Relaxed structures from a DFT study of Co on Ge's site in GeSi (F-43m)

They can include metastable forms and reference structures, such as a clean host or a free molecule. Learned potentials proposed many of the starting structures, and made any amorphous part.

A periodic cell (CoGe26Si27, charge -1), relaxed in r2SCAN:
54
Lattice="-8.3202 0 8.3202 0 8.3202 8.3202 -8.3202 8.3202 0" pbc="T T T"
Ge -2.735 0.031 2.736
Ge -8.344 5.625 2.724
Ge -2.749 5.487 2.755
Ge -5.477 8.288 2.843
Ge -8.276 11.028 2.765
Si -4.159 4.142 4.162
Si -6.914 6.907 4.181
Si -9.699 9.71 4.179
Ge -2.833 8.292 5.486
Ge -5.586 0.032 5.583
Ge -5.564 5.487 5.572
Ge -8.309 8.303 5.556
Ge -11.079 11.106 5.563
Si -6.952 4.077 6.946
Si -9.697 6.915 6.942
Si -4.175 6.911 6.921
Si -12.465 9.708 6.943
Si -6.936 9.715 6.94
Si -9.705 12.518 6.935
Co -8.325 0.244 8.317
Ge -8.32 5.497 8.32
Ge -13.922 5.628 8.298
Ge -2.714 5.627 8.34
Ge -11.084 8.303 8.33
Ge -5.554 8.303 8.313
Ge -8.318 11.118 8.322
Ge -13.884 11.024 8.362
Si -9.504 15.478 9.529
Si -9.691 4.078 9.691
Si -12.459 6.907 9.724
Si -6.942 6.915 9.698
Si -15.252 9.446 9.725
Si -9.7 9.715 9.703
Si -4.172 9.713 9.695
Si -12.467 12.496 9.702
Si -6.934 12.524 9.707
Ge -8.327 8.304 11.086
Ge -11.088 11.105 11.091
Ge -5.561 11.107 11.077
Ge -13.861 13.866 11.1
Si -9.72 6.91 12.464
Si -12.476 9.73 12.484
Si -6.943 9.715 12.465
Si -15.258 12.498 12.498
Si -9.701 12.509 12.459
Si -12.482 15.27 12.478
Ge -8.298 5.624 13.922
Ge -8.374 11.042 13.864
Ge -13.868 11.105 13.874
Ge -11.102 13.871 13.858
Si -9.715 9.495 15.23
Si -12.498 12.507 15.26
Si -15.44 15.478 15.449
Ge -11.087 11.039 16.589

A periodic cell (CoGe26Si27, charge -1, atomic moments summing to 1.4 μB), relaxed in r2SCAN:
54
Lattice="-8.3202 0 8.3202 0 8.3202 8.3202 -8.3202 8.3202 0" pbc="T T T"
Co -8.313 8.316 0.009
Ge -2.724 0.004 2.726
Ge -5.541 2.767 2.778
Si -6.926 6.944 4.137
Si -9.697 9.715 4.149
Si -4.162 4.171 4.159
Ge -2.784 2.764 5.537
Ge -11.094 5.545 5.547
Ge -5.546 5.564 5.544
Ge -8.316 8.316 5.539
Ge -5.596 0.003 5.595
Ge -8.319 13.876 5.564
Si -6.928 4.16 6.927
Si -9.706 6.939 6.936
Si -4.136 6.943 6.923
Si -12.494 9.713 6.943
Si -6.928 9.705 6.932
Si -9.716 12.469 6.924
Ge -8.319 5.543 8.321
Ge -11.105 8.315 8.325
Ge -5.534 8.314 8.317
Ge -13.886 11.088 8.34
Ge -8.32 11.089 8.32
Ge -11.069 13.878 8.322
Ge -5.572 13.879 8.311
Si -15.359 9.623 9.613
Si -9.572 15.294 9.579
Si -9.713 4.16 9.711
Si -12.508 6.944 9.714
Si -6.932 6.938 9.707
Si -9.71 9.705 9.71
Si -4.146 9.715 9.698
Si -12.478 12.482 9.709
Si -6.927 12.474 9.713
Ge -11.1 5.562 11.091
Ge -8.323 8.315 11.103
Ge -13.896 8.371 11.067
Ge -16.621 11.092 11.078
Ge -11.097 11.092 11.101
Ge -13.861 13.869 11.098
Ge -8.328 13.875 11.075
Si -9.717 6.941 12.498
Si -12.478 9.692 12.483
Si -6.941 9.716 12.492
Si -15.252 12.483 12.483
Si -9.703 12.48 12.483
Si -12.477 15.26 12.484
Ge -11.06 8.369 13.896
Ge -13.86 11.093 13.863
Ge -8.341 11.084 13.888
Si -12.477 12.479 15.258
Si -9.59 9.608 15.358
Si -15.393 15.296 15.38
Ge -11.068 11.08 16.618

A periodic cell (CoGe26Si27, charge -3), relaxed in r2SCAN:
54
Lattice="-8.3202 0 8.3202 0 8.3202 8.3202 -8.3202 8.3202 0" pbc="T T T"
Ge -2.769 5.539 2.772
Si -6.918 6.915 4.128
Si -9.685 9.705 4.136
Si -4.156 4.146 4.168
Ge -8.307 8.297 5.534
Ge -11.1 11.048 5.548
Ge -5.545 5.538 5.562
Ge -8.286 13.874 5.611
Si -6.924 4.121 6.941
Si -9.703 6.922 6.939
Si -4.112 6.917 6.934
Si -6.915 9.689 6.933
Si -9.716 12.454 6.925
Si -12.512 9.7 6.959
Co -8.298 0.132 8.319
Ge -8.314 5.519 8.328
Ge -11.108 8.297 8.334
Ge -5.519 8.296 8.325
Ge -8.312 11.071 8.329
Ge -5.607 13.88 8.289
Ge -13.874 11.074 8.394
Ge -11.013 13.888 8.358
Si -9.407 15.348 9.437
Si -15.359 9.587 9.626
Si -9.704 4.123 9.717
Si -12.521 6.918 9.719
Si -6.923 6.919 9.719
Si -9.709 9.689 9.726
Si -4.115 9.7 9.701
Si -12.456 12.497 9.708
Si -6.911 12.46 9.729
Ge -8.346 13.883 11.036
Ge -10.974 16.599 10.996
Ge -8.316 8.296 11.121
Ge -13.896 8.367 11.07
Ge -5.532 11.048 11.107
Ge -16.572 11.081 11.094
Ge -11.1 11.085 11.12
Ge -13.837 13.864 11.122
Si -9.71 6.914 12.522
Si -12.471 9.659 12.489
Si -6.939 9.701 12.523
Si -15.248 12.492 12.502
Si -9.688 12.491 12.477
Si -12.468 15.305 12.492
Ge -11.052 8.362 13.904
Ge -13.839 11.082 13.862
Ge -8.373 11.071 13.89
Ge -11.103 13.857 13.858
Ge -13.969 16.597 13.983
Si -12.479 12.487 15.274
Si -9.587 9.574 15.361
Si -15.534 15.325 15.53
Ge -11.064 11.065 16.585

A periodic cell (CoGe26Si27, charge -3, atomic moments summing to 1.4 μB), relaxed in r2SCAN:
54
Lattice="-8.3202 0 8.3202 0 8.3202 8.3202 -8.3202 8.3202 0" pbc="T T T"
Si -6.927 6.917 4.144
Si -4.16 4.156 4.16
Si -9.711 9.713 4.152
Ge -8.318 8.306 5.54
Ge -5.562 5.523 5.563
Ge -11.078 11.101 5.562
Si -6.934 4.096 6.938
Si -9.705 6.915 6.935
Si -4.143 6.915 6.93
Si -12.488 9.713 6.93
Si -6.932 9.71 6.934
Si -9.704 12.528 6.935
Co -8.331 0.17 8.311
Ge -8.32 5.502 8.321
Ge -11.099 8.306 8.323
Ge -5.539 8.305 8.32
Ge -8.318 11.112 8.322
Ge -13.88 11.036 8.38
Ge -11.026 13.933 8.378
Si -9.513 15.47 9.529
Si -15.318 9.523 9.647
Si -9.703 4.095 9.706
Si -12.495 6.918 9.714
Si -6.933 6.915 9.707
Si -9.705 9.71 9.709
Si -4.149 9.712 9.711
Si -12.466 12.492 9.683
Si -6.934 12.534 9.706
Ge -8.381 13.933 11.034
Ge -11.077 5.523 11.079
Ge -13.861 8.336 11.1
Ge -8.32 8.306 11.102
Ge -16.582 11.036 11.081
Ge -11.099 11.098 11.103
Ge -5.563 11.101 11.077
Ge -13.856 13.845 11.105
Ge -11.053 16.606 11.055
Si -9.71 6.915 12.498
Si -12.48 9.691 12.48
Si -6.928 9.712 12.491
Si -15.277 12.491 12.493
Si -9.68 12.493 12.468
Si -12.48 15.272 12.481
Ge -11.102 8.334 13.858
Ge -8.377 11.044 13.877
Ge -13.857 11.098 13.861
Ge -11.103 13.844 13.857
Ge -16.58 13.931 13.931
Ge -13.906 16.606 13.909
Si -9.655 9.55 15.3
Si -12.493 12.494 15.28
Si -15.437 15.471 15.445
Ge -11.083 11.044 16.581
Ge -13.927 13.935 16.582

A periodic cell (CoGe26Si27, charge -2, atomic moments summing to 0.7 μB), relaxed in r2SCAN:
54
Lattice="-8.3202 0 8.3202 0 8.3202 8.3202 -8.3202 8.3202 0" pbc="T T T"
Ge -11.004 8.307 2.703
Ge -2.755 5.507 2.768
Si -4.153 4.137 4.168
Si -6.91 6.905 4.157
Si -9.686 9.7 4.159
Ge -8.303 8.293 5.548
Ge -5.55 5.508 5.57
Ge -13.939 8.306 5.634
Ge -11.087 11.065 5.556
Ge -5.532 11.087 5.555
Si -6.932 4.096 6.947
Si -9.694 6.915 6.946
Si -4.137 6.906 6.93
Si -6.923 9.694 6.943
Si -9.709 12.477 6.931
Si -12.486 9.697 6.956
Co -8.32 0.187 8.32
Ge -8.312 5.504 8.329
Ge -11.094 8.292 8.338
Ge -5.528 8.293 8.322
Ge -8.312 11.089 8.329
Ge -13.87 11.049 8.383
Ge -11.023 13.906 8.354
Si -9.448 15.393 9.483
Si -9.693 4.096 9.709
Si -12.488 6.905 9.727
Si -6.928 6.915 9.713
Si -15.292 9.529 9.684
Si -9.699 9.694 9.716
Si -4.137 9.7 9.701
Si -12.457 12.492 9.71
Si -6.916 12.482 9.725
Ge -8.34 13.904 11.047
Ge -13.842 8.324 11.12
Ge -8.319 8.294 11.111
Ge -16.578 11.053 11.097
Ge -11.087 11.088 11.107
Ge -5.54 11.066 11.098
Ge -13.845 13.864 11.116
Si -9.711 6.904 12.498
Si -12.472 9.692 12.488
Si -6.937 9.7 12.5
Si -15.249 12.491 12.505
Si -9.692 12.496 12.471
Si -12.47 15.285 12.49
Ge -11.104 8.321 13.852
Ge -8.368 11.058 13.875
Ge -16.607 13.901 13.931
Ge -11.097 13.862 13.864
Si -9.665 9.553 15.28
Si -12.487 12.495 15.27
Si -15.49 15.391 15.5
Ge -11.078 11.054 16.59
Ge -13.921 13.906 16.618

A periodic cell (CoGe26Si27, charge -2, atomic moments summing to 2.1 μB), relaxed in r2SCAN:
54
Lattice="-8.3202 0 8.3202 0 8.3202 8.3202 -8.3202 8.3202 0" pbc="T T T"
Ge -5.556 2.795 2.764
Si -6.934 6.946 4.133
Si -4.161 4.183 4.158
Si -9.713 9.723 4.153
Ge -5.552 5.57 5.546
Ge -8.324 8.319 5.539
Ge -2.768 2.795 5.552
Si -6.923 4.15 6.923
Si -9.707 6.928 6.933
Si -4.138 6.943 6.931
Si -12.484 9.723 6.928
Si -6.931 9.711 6.931
Si -9.703 12.515 6.937
Ge -8.319 5.527 8.321
Ge -11.097 8.32 8.318
Ge -5.539 8.318 8.324
Ge -13.896 11.06 8.344
Ge -8.321 11.102 8.319
Co -8.315 16.578 8.325
Ge -11.073 13.893 8.355
Si -15.385 9.589 9.576
Si -9.631 15.359 9.63
Si -9.717 4.15 9.717
Si -12.504 6.947 9.706
Si -6.931 6.929 9.71
Si -9.706 9.712 9.713
Si -4.154 9.724 9.712
Si -12.485 12.467 9.693
Si -6.94 12.517 9.701
Ge -11.093 5.57 11.089
Ge -8.315 8.317 11.104
Ge -13.905 8.37 11.054
Ge -16.616 11.06 11.063
Ge -11.102 11.089 11.108
Ge -13.864 13.845 11.097
Ge -8.36 13.894 11.071
Ge -11.085 16.628 11.085
Si -9.709 6.943 12.506
Si -12.479 9.679 12.483
Si -6.927 9.724 12.488
Si -15.269 12.468 12.475
Si -9.685 12.467 12.489
Si -12.478 15.249 12.482
Ge -11.053 8.368 13.909
Ge -13.855 11.09 13.858
Ge -8.346 11.057 13.902
Ge -11.094 13.843 13.866
Ge -16.604 13.893 13.889
Ge -13.874 16.628 13.876
Si -12.471 12.467 15.274
Si -15.33 15.36 15.33
Si -9.569 9.581 15.392
Ge -11.06 11.057 16.615
Ge -13.889 13.894 16.602

A periodic cell (CoGe26Si27, atomic moments summing to 0.8 μB), relaxed in r2SCAN:
54
Lattice="-8.3202 0 8.3202 0 8.3202 8.3202 -8.3202 8.3202 0" pbc="T T T"
Ge -8.312 11.053 2.746
Ge -2.769 0.043 2.765
Ge -8.325 5.589 2.753
Si -4.161 4.164 4.152
Si -6.923 6.935 4.163
Si -9.703 9.718 4.174
Ge -5.553 0.043 5.542
Ge -2.768 2.8 5.548
Ge -5.552 5.533 5.549
Ge -8.318 8.314 5.549
Ge -5.548 11.094 5.545
Si -6.941 4.127 6.925
Si -9.703 6.927 6.935
Si -4.164 6.939 6.917
Si -12.463 9.715 6.931
Si -6.936 9.711 6.933
Si -9.7 12.507 6.932
Co -8.327 0.022 8.31
Ge -8.321 5.52 8.312
Ge -13.89 5.593 8.31
Ge -2.747 5.596 8.314
Ge -11.088 8.315 8.319
Ge -5.552 8.313 8.313
Ge -13.894 11.048 8.318
Ge -8.318 11.108 8.314
Si -15.316 9.521 9.649
Si -9.611 15.378 9.632
Si -9.705 4.125 9.692
Si -12.474 6.934 9.711
Si -6.941 6.925 9.693
Si -9.701 9.713 9.696
Si -4.173 9.718 9.693
Si -12.48 12.474 9.7
Si -6.939 12.509 9.697
Ge -11.085 5.53 11.078
Ge -5.55 5.54 11.082
Ge -13.85 8.325 11.105
Ge -8.323 8.313 11.08
Ge -11.089 11.095 11.083
Ge -5.555 11.115 11.077
Si -9.719 6.937 12.466
Si -12.48 9.719 12.473
Si -6.941 9.72 12.456
Si -15.251 12.475 12.476
Si -9.709 12.483 12.469
Si -12.482 15.237 12.473
Ge -11.107 8.332 13.845
Ge -8.318 5.594 13.88
Ge -8.341 11.061 13.871
Ge -11.094 13.864 13.863
Si -12.484 12.482 15.248
Si -9.647 9.551 15.292
Si -15.334 15.38 15.336
Ge -11.077 11.055 16.613

A periodic cell (CoGe63Si64, charge +1), relaxed in r2SCAN:
128
Lattice="-11.0936 0 11.0936 0 11.0936 11.0936 -11.0936 11.0936 0" pbc="T T T"
Ge -2.739 2.741 0.017
Ge -5.545 5.546 0.007
Ge -0.019 2.745 2.742
Ge -8.36 11.095 2.736
Ge -2.773 0.024 2.772
Ge -5.553 2.785 2.776
Ge -8.323 5.558 2.771
Ge -2.78 5.556 2.778
Ge -5.548 8.325 2.775
Ge -11.093 8.351 2.753
Si -4.161 4.164 4.161
Si -6.936 6.939 4.158
Si -9.709 9.713 4.161
Si -12.482 12.483 4.171
Ge -5.548 0.016 5.547
Ge -8.318 2.784 5.539
Ge -11.088 5.546 5.549
Ge -0.008 5.547 5.545
Ge -5.547 5.555 5.546
Ge -8.319 8.324 5.547
Ge -8.324 13.864 5.54
Ge -2.777 2.784 5.553
Ge -13.866 8.32 5.553
Ge -11.091 11.096 5.553
Si -6.933 4.163 6.931
Si -9.71 6.939 6.934
Si -4.159 6.939 6.934
Si -12.48 9.71 6.937
Si -6.935 9.713 6.933
Si -15.251 12.481 6.937
Si -9.706 12.486 6.937
Si -12.48 15.258 6.938
Ge -8.323 0.024 8.319
Ge -5.542 2.784 8.316
Ge -13.863 5.539 8.324
Ge -8.315 5.555 8.313
Ge -2.773 5.557 8.321
Ge -16.635 8.319 8.322
Ge -11.095 8.322 8.322
Ge -5.548 8.325 8.316
Ge -13.866 11.095 8.323
Ge -8.322 11.095 8.322
Ge -11.094 13.87 8.322
Ge -11.078 2.742 8.354
Ge -2.733 11.093 8.359
Si -9.706 4.166 9.704
Si -12.482 6.934 9.706
Si -6.935 6.939 9.708
Si -15.253 9.71 9.708
Si -9.707 9.708 9.708
Si -4.161 9.714 9.706
Si -18.018 12.483 9.704
Si -12.481 12.484 9.708
Si -6.936 12.486 9.704
Si -15.25 15.258 9.707
Si -9.706 15.256 9.705
Si -12.475 18.033 9.711
Ge -8.354 2.744 11.075
Ge -5.549 5.548 11.085
Ge -11.094 5.552 11.093
Ge -13.867 8.322 11.092
Ge -8.321 8.322 11.095
Ge -19.438 8.353 11.099
Ge -2.752 8.352 11.086
Ge -16.637 11.097 11.095
Ge -11.094 11.095 11.093
Ge -5.552 11.096 11.091
Ge -13.867 13.87 11.094
Ge -8.322 13.87 11.093
Ge -11.094 16.641 11.093
Co -11.09 22.124 11.098
Si -20.921 12.378 12.364
Si -12.43 20.895 12.429
Si -12.483 4.167 12.481
Si -15.255 6.939 12.478
Si -9.707 6.934 12.479
Si -18.028 9.715 12.479
Si -12.481 9.708 12.479
Si -6.935 9.711 12.478
Si -15.253 12.486 12.481
Si -9.708 12.484 12.479
Si -4.171 12.484 12.481
Si -18.045 15.236 12.482
Si -12.482 15.256 12.481
Si -6.94 15.259 12.479
Si -15.248 18.033 12.492
Si -9.715 18.034 12.475
Ge -8.325 5.541 13.863
Ge -11.092 8.322 13.864
Ge -5.554 8.32 13.866
Ge -13.866 11.095 13.864
Ge -8.323 11.095 13.864
Ge -16.648 13.865 13.865
Ge -11.094 13.87 13.864
Ge -13.869 16.639 13.87
Si -18.044 12.478 15.238
Si -12.483 12.486 15.25
Si -6.938 12.481 15.248
Si -20.8 15.237 15.237
Si -9.709 15.259 15.247
Si -12.489 18.032 15.249
Si -12.478 6.939 15.251
Si -15.254 9.713 15.252
Si -9.709 9.711 15.25
Si -15.258 15.246 15.26
Si -18.029 18.017 15.252
Si -15.253 20.783 15.253
Ge -13.871 8.324 16.638
Ge -8.322 8.321 16.633
Ge -16.64 11.096 16.641
Ge -11.097 11.096 16.634
Ge -13.863 13.864 16.649
Ge -16.641 16.639 16.641
Si -12.481 9.712 18.025
Si -15.237 12.477 18.043
Si -9.707 12.485 18.015
Si -18.022 15.246 18.022
Si -12.479 15.235 18.045
Si -20.791 18.032 18.031
Si -15.252 18.017 18.029
Si -18.029 20.782 18.028
Ge -11.098 8.35 19.432
Ge -16.632 13.864 19.416
Ge -19.412 16.639 19.411
Si -15.236 15.235 20.8
Si -18.035 18.034 20.791
Si -20.856 20.896 20.849
Si -12.356 12.37 20.923

A periodic cell (CoGe63Si64, charge -2, atomic moments summing to 0.8 μB), relaxed in r2SCAN:
128
Lattice="-11.0936 0 11.0936 0 11.0936 11.0936 -11.0936 11.0936 0" pbc="T T T"
Si -9.694 9.702 4.139
Si -12.467 12.489 4.135
Si -4.158 4.156 4.157
Si -6.935 6.934 4.158
Ge -5.547 0.003 5.546
Ge -5.547 5.544 5.546
Ge -13.865 8.332 5.532
Ge -8.326 8.319 5.549
Ge -11.085 11.09 5.527
Ge -13.859 13.858 5.538
Si -6.937 4.156 6.934
Si -9.706 6.924 6.936
Si -4.16 6.933 6.933
Si -12.473 9.714 6.925
Si -6.928 9.708 6.928
Si -15.254 12.484 6.935
Si -9.709 12.481 6.926
Si -12.48 15.255 6.927
Ge -8.335 5.521 8.335
Ge -16.656 8.332 8.322
Ge -11.094 8.318 8.318
Ge -5.547 8.32 8.326
Ge -13.867 11.089 8.321
Ge -8.317 11.096 8.317
Ge -16.651 13.857 8.328
Ge -11.089 13.871 8.32
Ge -13.866 16.633 8.321
Si -9.718 4.112 9.716
Si -12.476 6.929 9.711
Si -6.937 6.925 9.704
Si -15.263 9.714 9.714
Si -9.705 9.708 9.704
Si -4.136 9.704 9.694
Si -18.055 12.486 9.72
Si -12.481 12.484 9.706
Si -6.926 12.481 9.708
Si -15.261 15.254 9.706
Si -9.71 15.27 9.71
Si -12.493 18.041 9.693
Co -11.101 0.211 11.085
Ge -11.094 5.523 11.093
Ge -13.869 8.318 11.092
Ge -8.319 8.318 11.094
Ge -16.661 11.09 11.102
Ge -11.094 11.093 11.093
Ge -5.526 11.09 11.085
Ge -19.443 13.828 11.146
Ge -13.867 13.871 11.097
Ge -8.32 13.871 11.089
Ge -16.63 16.651 11.102
Ge -11.093 16.666 11.094
Ge -13.798 19.473 11.111
Si -12.227 20.946 12.244
Si -12.47 4.112 12.469
Si -15.252 6.923 12.481
Si -9.711 6.928 12.475
Si -18.052 9.703 12.491
Si -12.482 9.707 12.481
Si -6.925 9.714 12.472
Si -20.836 12.327 12.459
Si -15.261 12.48 12.478
Si -9.706 12.484 12.48
Si -4.132 12.486 12.465
Si -18.033 15.256 12.477
Si -12.477 15.27 12.476
Si -6.927 15.255 12.479
Si -9.694 18.044 12.492
Si -15.227 18.065 12.462
Ge -22.134 13.835 13.846
Ge -11.112 19.467 13.807
Ge -13.76 22.18 13.764
Ge -13.852 5.521 13.851
Ge -16.64 8.32 13.859
Ge -11.092 8.318 13.867
Ge -5.53 8.333 13.864
Ge -19.386 11.121 13.897
Ge -13.87 11.095 13.869
Ge -8.321 11.089 13.865
Ge -16.64 13.876 13.871
Ge -11.097 13.871 13.866
Ge -5.536 13.857 13.856
Ge -19.406 16.649 13.874
Ge -8.322 16.634 13.864
Ge -13.863 16.665 13.863
Si -12.482 6.924 15.249
Si -15.247 15.27 15.247
Si -12.463 18.063 15.228
Si -15.209 20.83 15.209
Si -15.26 9.707 15.257
Si -9.714 9.714 15.261
Si -18.012 12.485 15.268
Si -12.479 12.481 15.259
Si -6.935 12.484 15.25
Si -20.803 15.26 15.251
Si -9.708 15.256 15.259
Si -18.022 18.048 15.256
Ge -13.861 8.319 16.637
Ge -16.642 11.108 16.638
Ge -19.409 13.876 16.641
Ge -13.872 13.876 16.639
Ge -8.329 13.858 16.648
Ge -16.64 16.651 16.64
Ge -11.105 16.654 16.627
Ge -8.321 8.332 16.654
Ge -11.102 11.09 16.658
Ge -22.177 16.652 16.651
Si -12.493 9.703 18.046
Si -15.271 12.485 18.009
Si -18.033 15.27 18.032
Si -12.479 15.263 18.025
Si -15.257 18.047 18.023
Si -9.721 12.487 18.051
Si -20.818 18.064 18.05
Si -18.072 20.829 18.07
Ge -13.898 11.121 19.38
Ge -11.148 13.841 19.428
Ge -16.64 13.876 19.409
Ge -13.874 16.649 19.407
Ge -19.417 16.665 19.416
Ge -22.17 19.468 19.475
Ge -19.519 22.18 19.516
Si -12.457 12.348 20.81
Si -15.251 15.259 20.803
Si -18.054 18.064 20.816
Si -21.047 20.944 21.041
Ge -13.843 13.834 22.132
Ge -16.653 16.652 22.175
Ge -19.479 19.471 22.166

A periodic cell (CoGe63Si64, atomic moments summing to 0.8 μB), relaxed in r2SCAN:
128
Lattice="-11.0936 0 11.0936 0 11.0936 11.0936 -11.0936 11.0936 0" pbc="T T T"
Ge -2.745 0.026 2.746
Ge -11.093 8.368 2.747
Ge -11.085 13.819 2.743
Ge -5.551 2.779 2.772
Ge -2.767 5.532 2.766
Ge -8.324 5.558 2.771
Si -4.16 4.16 4.159
Si -6.933 6.937 4.161
Si -9.695 9.709 4.167
Si -12.477 12.487 4.169
Ge -5.548 0.014 5.547
Ge -8.322 2.779 5.542
Ge -5.547 5.548 5.547
Ge -11.096 5.553 5.544
Ge -0.001 5.552 5.549
Ge -13.868 8.326 5.545
Ge -2.774 2.781 5.553
Ge -8.319 8.316 5.557
Ge -11.088 11.094 5.551
Si -6.935 4.16 6.934
Si -9.709 6.928 6.939
Si -4.161 6.938 6.933
Si -12.479 9.71 6.934
Si -6.934 9.711 6.936
Si -15.25 12.481 6.939
Si -9.707 12.488 6.936
Si -12.481 15.263 6.937
Ge -8.35 0.026 8.347
Ge -5.542 2.78 8.32
Ge -8.327 5.532 8.328
Ge -2.77 5.56 8.324
Ge -16.644 8.325 8.32
Ge -11.095 8.318 8.322
Ge -5.552 8.318 8.322
Ge -13.864 11.092 8.324
Ge -8.323 11.095 8.322
Ge -11.092 13.876 8.324
Si -9.718 4.131 9.711
Si -12.479 6.928 9.708
Si -6.94 6.929 9.708
Si -15.255 9.71 9.709
Si -9.709 9.706 9.709
Si -4.161 9.715 9.696
Si -18.022 12.486 9.711
Si -12.48 12.487 9.708
Si -6.937 12.488 9.705
Si -15.251 15.262 9.707
Si -9.707 15.268 9.707
Si -12.478 18.047 9.708
Co -11.098 0.057 11.09
Ge -11.095 5.534 11.093
Ge -16.644 5.553 11.093
Ge -5.544 5.552 11.093
Ge -13.866 8.318 11.092
Ge -8.323 8.318 11.096
Ge -19.449 8.373 11.095
Ge -2.73 8.381 11.091
Ge -16.638 11.094 11.099
Ge -11.094 11.096 11.093
Ge -5.55 11.095 11.088
Ge -19.451 13.815 11.102
Ge -13.865 13.876 11.095
Ge -8.323 13.875 11.093
Ge -11.093 16.656 11.095
Si -20.85 12.316 12.44
Si -12.366 20.927 12.392
Si -12.475 4.132 12.471
Si -15.249 6.929 12.479
Si -9.71 6.927 12.477
Si -18.023 9.71 12.491
Si -12.479 9.706 12.478
Si -6.934 9.711 12.476
Si -15.252 12.488 12.481
Si -9.708 12.487 12.479
Si -4.164 12.487 12.473
Si -18.043 15.237 12.479
Si -12.481 15.268 12.48
Si -6.936 15.263 12.48
Si -9.708 18.047 12.482
Si -15.236 18.056 12.477
Ge -16.634 8.317 13.868
Ge -11.092 8.318 13.864
Ge -5.546 8.326 13.866
Ge -19.392 11.099 13.891
Ge -13.866 11.095 13.864
Ge -8.324 11.092 13.863
Ge -16.641 13.872 13.868
Ge -11.095 13.875 13.864
Ge -19.416 16.633 13.866
Ge -13.866 16.658 13.866
Si -12.48 6.93 15.247
Si -6.939 12.481 15.248
Si -20.803 15.239 15.241
Si -12.478 18.05 15.241
Si -15.24 20.802 15.238
Si -15.253 9.711 15.253
Si -9.711 9.711 15.253
Si -18.016 12.487 15.265
Si -12.482 12.488 15.25
Si -15.254 15.264 15.252
Si -9.708 15.263 15.251
Si -18.031 18.028 15.251
Ge -13.868 8.318 16.634
Ge -8.322 8.326 16.641
Ge -16.641 11.097 16.64
Ge -11.099 11.095 16.638
Ge -19.413 13.872 16.64
Ge -13.87 13.873 16.639
Ge -16.642 16.649 16.639
Si -12.493 9.714 18.024
Si -15.267 12.487 18.014
Si -9.714 12.489 18.022
Si -12.481 15.245 18.034
Si -18.029 15.264 18.028
Si -15.253 18.028 18.028
Si -20.805 18.053 18.042
Si -18.043 20.802 18.041
Ge -13.888 11.108 19.392
Ge -11.113 13.83 19.435
Ge -16.641 13.873 19.411
Ge -13.868 16.635 19.413
Ge -19.416 16.659 19.415
Ge -11.097 8.377 19.45
Si -12.434 12.339 20.838
Si -15.245 15.243 20.801
Si -18.043 18.052 20.804
Si -20.898 20.928 20.906
Ge -13.84 13.825 22.17
